Relaxed structures: ZnPS3

In ZnPS3, every P atom was replaced by N, As or Sb. Each began in the structure of ZnPS3, and the atoms and the lattice relaxed within its symmetry.

ZnPS3 (C2/m), relaxed in rVV10 (our DFT code):
{"group": "C2/m", "cell": {"a": 6.042, "b": 10.451, "c": 6.782, "beta": 107.28}, "sites": [["P", "4i", 0.0571, 0.5, 0.1726], ["S", "4i", 0.2481, 0.5, 0.7506], ["S", "8j", 0.2479, 0.3349, 0.253], ["Zn", "4g", 0, 0.168, 0]]}

ZnPS3 (C2/m), relaxed in r2SCAN+rVV10+SOC (our DFT code):
{"group": "C2/m", "cell": {"a": 5.945, "b": 10.299, "c": 6.756, "beta": 106.93}, "sites": [["P", "4i", 0.0567, 0.5, 0.1697], ["S", "4i", 0.2494, 0.5, 0.7536], ["S", "8j", 0.2476, 0.3345, 0.2473], ["Zn", "4g", 0, 0.1674, 0]]}

ZnPS3 (C2/m), relaxed in HSE06+D3(BJ) (our DFT code):
{"group": "C2/m", "cell": {"a": 5.895, "b": 10.211, "c": 6.59, "beta": 107.28}, "sites": [["P", "4i", 0.0578, 0.5, 0.173], ["S", "4i", 0.2485, 0.5, 0.7485], ["S", "8j", 0.2497, 0.3342, 0.254], ["Zn", "4g", 0, 0.1677, 0]]}

ZnPS3 (C2/m), relaxed in LDA (SIESTA):
{"group": "C2/m", "cell": {"a": 5.86, "b": 10.153, "c": 6.543, "beta": 107.13}, "sites": [["P", "4i", 0.0584, 0.5, 0.1753], ["S", "4i", 0.2456, 0, 0.2552], ["S", "8j", 0.2462, 0.1692, 0.7434], ["Zn", "4g", 0, 0.1675, 0]]}

ZnNS3 (C2/m), unstable to distortion according to a learned potential, relaxed in r2SCAN+D3(BJ) (our DFT code):
{"group": "C2/m", "cell": {"a": 5.602, "b": 9.694, "c": 6.568, "beta": 107.98}, "sites": [["N", "4i", 0.0764, 0.5, 0.2079], ["S", "4i", 0.2108, 0.5, 0.753], ["S", "8j", 0.2407, 0.3495, 0.2484], ["Zn", "4g", 0, 0.1669, 0]]}

ZnNS3 (C2/m), unstable to distortion according to a learned potential, relaxed in rVV10 (our DFT code):
{"group": "C2/m", "cell": {"a": 5.697, "b": 9.852, "c": 6.677, "beta": 108.72}, "sites": [["N", "4i", 0.0804, 0.5, 0.2122], ["S", "4i", 0.2067, 0.5, 0.7504], ["S", "8j", 0.2449, 0.3498, 0.2533], ["Zn", "4g", 0, 0.1675, 0]]}

ZnNS3 (C2/m), unstable to distortion according to a learned potential, relaxed in r2SCAN+rVV10+SOC (our DFT code):
{"group": "C2/m", "cell": {"a": 5.608, "b": 9.706, "c": 6.567, "beta": 107.88}, "sites": [["N", "4i", 0.0756, 0.5, 0.2071], ["S", "4i", 0.2114, 0.5, 0.753], ["S", "8j", 0.2401, 0.3496, 0.2483], ["Zn", "4g", 0, 0.1669, 0]]}

ZnNS3 (C2/m), unstable to distortion according to a learned potential, relaxed in HSE06+D3(BJ) (our DFT code):
{"group": "C2/m", "cell": {"a": 5.584, "b": 9.663, "c": 6.453, "beta": 108.4}, "sites": [["N", "4i", 0.0768, 0.5, 0.208], ["S", "4i", 0.2076, 0.5, 0.7505], ["S", "8j", 0.2414, 0.3505, 0.2519], ["Zn", "4g", 0, 0.1673, 0]]}

ZnAsS3 (C2/m), relaxed in rVV10 (our DFT code):
{"group": "C2/m", "cell": {"a": 6.175, "b": 10.713, "c": 6.847, "beta": 107.7}, "sites": [["As", "4i", 0.0658, 0.5, 0.1881], ["S", "4i", 0.2383, 0, 0.2555], ["S", "8j", 0.2369, 0.175, 0.746], ["Zn", "4g", 0, 0.168, 0]]}

ZnAsS3 (C2/m), relaxed in r2SCAN+rVV10+SOC (our DFT code):
{"group": "C2/m", "cell": {"a": 6.072, "b": 10.531, "c": 6.811, "beta": 107.47}, "sites": [["As", "4i", 0.0642, 0.5, 0.1838], ["S", "4i", 0.2379, 0, 0.2513], ["S", "8j", 0.2395, 0.1743, 0.7508], ["Zn", "4g", 0, 0.1676, 0]]}

ZnAsS3 (C2/m), relaxed in HSE06+D3(BJ) (our DFT code):
{"group": "C2/m", "cell": {"a": 6.021, "b": 10.44, "c": 6.639, "beta": 107.78}, "sites": [["As", "4i", 0.0655, 0.5, 0.1874], ["S", "4i", 0.2396, 0, 0.257], ["S", "8j", 0.2374, 0.1744, 0.7442], ["Zn", "4g", 0, 0.168, 0]]}

ZnSbS3 (C2/m), relaxed in rVV10 (our DFT code):
{"group": "C2/m", "cell": {"a": 6.409, "b": 12.811, "c": 6.095, "beta": 104.03}, "sites": [["S", "4i", 0.2473, 0, 0.3164], ["S", "8j", 0.216, 0.1785, 0.7499], ["Sb", "4i", 0.119, 0.5, 0.2566], ["Zn", "4g", 0, 0.2231, 0]]}

ZnSbS3 (C2/m), relaxed in r2SCAN+rVV10+SOC (our DFT code):
{"group": "C2/m", "cell": {"a": 6.324, "b": 12.503, "c": 6.03, "beta": 103.6}, "sites": [["S", "4i", 0.2488, 0, 0.3216], ["S", "8j", 0.2209, 0.1767, 0.7543], ["Sb", "4i", 0.1098, 0.5, 0.2491], ["Zn", "4g", 0, 0.2224, 0]]}

ZnSbS3 (C2/m), relaxed in HSE06+D3(BJ) (our DFT code) (doubtful: it relaxed to a cell whose proportions differ from the given one's by over 8%):
{"group": "C2/m", "cell": {"a": 6.358, "b": 11.652, "c": 6.037, "beta": 107.2}, "sites": [["S", "4i", 0.2482, 0, 0.3043], ["S", "8j", 0.2149, 0.1807, 0.7447], ["Sb", "4i", 0.1042, 0.5, 0.2466], ["Zn", "4g", 0, 0.2021, 0]]}

ZnSbS3 (C2/m), relaxed in LDA (CP2K):
{"group": "C2/m", "cell": {"a": 6.293, "b": 12.087, "c": 5.986, "beta": 106.24}, "sites": [["S", "4i", 0.2426, 0, 0.306], ["S", "8j", 0.2105, 0.1815, 0.7468], ["Sb", "4i", 0.113, 0.5, 0.2531], ["Zn", "4g", 0, 0.2171, 0]]}

ZnAsS3 (C2/m), held on the lattice of ZnPS3, relaxed in r2SCAN+D3(BJ) (our DFT code):
{"group": "C2/m", "cell": {"a": 5.937, "b": 10.282, "c": 6.733, "beta": 107.02}, "sites": [["As", "4i", 0.0639, 0.5, 0.1856], ["S", "4i", 0.2338, 0, 0.256], ["S", "8j", 0.2367, 0.1767, 0.7458], ["Zn", "4g", 0, 0.1676, 0]]}

ZnAsS3 (C2/m), held on the lattice of ZnPS3, relaxed in rVV10 (our DFT code):
{"group": "C2/m", "cell": {"a": 6.042, "b": 10.451, "c": 6.781, "beta": 107.28}, "sites": [["As", "4i", 0.0656, 0.5, 0.1896], ["S", "4i", 0.2341, 0, 0.2599], ["S", "8j", 0.234, 0.1776, 0.7413], ["Zn", "4g", 0, 0.168, 0]]}

ZnAsS3 (C2/m), held on the lattice of ZnPS3, relaxed in r2SCAN+rVV10+SOC (our DFT code):
{"group": "C2/m", "cell": {"a": 5.946, "b": 10.297, "c": 6.757, "beta": 106.96}, "sites": [["As", "4i", 0.0637, 0.5, 0.185], ["S", "4i", 0.2336, 0, 0.2554], ["S", "8j", 0.237, 0.1767, 0.7465], ["Zn", "4g", 0, 0.1675, 0]]}

ZnAsS3 (C2/m), held on the lattice of ZnPS3, relaxed in HSE06+D3(BJ) (our DFT code):
{"group": "C2/m", "cell": {"a": 5.896, "b": 10.211, "c": 6.59, "beta": 107.28}, "sites": [["As", "4i", 0.0652, 0.5, 0.1884], ["S", "4i", 0.2355, 0, 0.2614], ["S", "8j", 0.2347, 0.1769, 0.7401], ["Zn", "4g", 0, 0.1678, 0]]}
